Computed properties of ZnCd3Zr4Bi4 (I4mm)

This crystal was modelled from MgZrBi (P4/nmm) by replacing 25% of the Mg by Zn in an ordered pattern, then replacing Mg by Cd.

How was it computed?
The DFT code relaxed the cell in r2SCAN, with the DFT code's soft PAW datasets, plane waves to 500 eV, Gaussian smearing of 0.1 eV. A copy was also relaxed with the hybrid HSE06 and PBEsol.

Computing times, on virtual CPUs of a shared AMD EPYC server
Method | k-points | One run
r2SCAN | 6×6×6 | 2.4 min on 1 CPU
PBEsol | 6×6×6 | 88 s on 1 CPU
r2SCAN+SOC | 6×6×6 | 1.7 min on 4 CPUs
HSE06 | 6×6×6 | 65 s on 16 CPUs
One run is the wall time to compute the 12-atom cell from scratch, at fixed geometry with those k-points, plus any analysis of its bands, orbitals and charges, which differs between methods.

HSE06 tends to make a metal's bands too wide and its moments too large, so a GGA is often nearer to measurement. The density of states is a broadened average over interpolated bands, and can be 20% or more from the value at the Fermi level itself.

What does the calculation predict?
Method | Formation energy (eV/atom) | Volume per atom (Å³) | Bulk modulus (GPa) | Density of states within 0.4 eV of E_F (states/eV per atom)
r2SCAN | −0.315 | 24.68 | n/a | 0.46
HSE06 | −0.333 | 24.53 | n/a | 0.40
PBEsol | −0.292 | 23.84 | 72 | 0.49

It has no band gap in r2SCAN, and the states at the Fermi level are mainly Zr d. It has none in HSE06 either. The machine-learned potential PET-OMat-S disagrees on the bulk modulus, giving 52 GPa.

What is known of its stability?
At 0 K, r2SCAN finds no imaginary vibration at the zone centre.

Where are the atoms?
The crystal is tetragonal (I4mm). Its primitive cell in POSCAR format:
ZnCd3Zr4Bi4
1.0
-4.508 4.508 0
-4.508 -4.508 0
4.508 0 7.2873
Zn Cd Zr Bi
1 3 4 4
Direct
0.885 0.885 0.2699
0.398 0.398 0.296
0.6048 0.1048 0.7096
0.1048 0.6048 0.7096
0.0013 0.0013 0.0037
0.5025 0.5025 0.0037
0.0013 0.5025 0.0037
0.5025 0.0013 0.0037
0.0964 0.0964 0.6927
0.602 0.602 0.704
0.4008 0.9008 0.3016
0.9008 0.4008 0.3016